Relaxed structures: BaPbF4

In BaPbF4, every Ba atom was replaced by Ca or Sr. Each began in the structure of BaPbF4, and the atoms and the lattice relaxed within its symmetry.

SrPbF4 (P4/nmm), held on the lattice of BaPbF4, relaxed in PBE+D3(BJ) (VASP):
{"group": "P4/nmm", "origin": 2, "cell": {"a": 4.597, "c": 10.112}, "sites": [["F", "2b", 0.25, 0.75, 0.5], ["F", "2c", 0.25, 0.25, 0.35], ["F", "4f", 0.25, 0.75, 0.1943], ["Pb", "2c", 0.25, 0.25, 0.1336], ["Sr", "2c", 0.25, 0.25, 0.6045]]}
